Relaxed structures: AgAl

The crystal structure of AgAl was changed from Cmmm to CuPt type or R-3m. The composition was held, and the atoms and the lattice relaxed within each structure's symmetry.

AgAl (R-3m), started as R-3m, relaxed in r2SCAN (VASP):
{"group": "R-3m", "cell": {"a": 2.92, "c": 26.828}, "sites": [["Ag", "6c", 0, 0, 0.1222], ["Al", "6c", 0, 0, 0.3749]]}
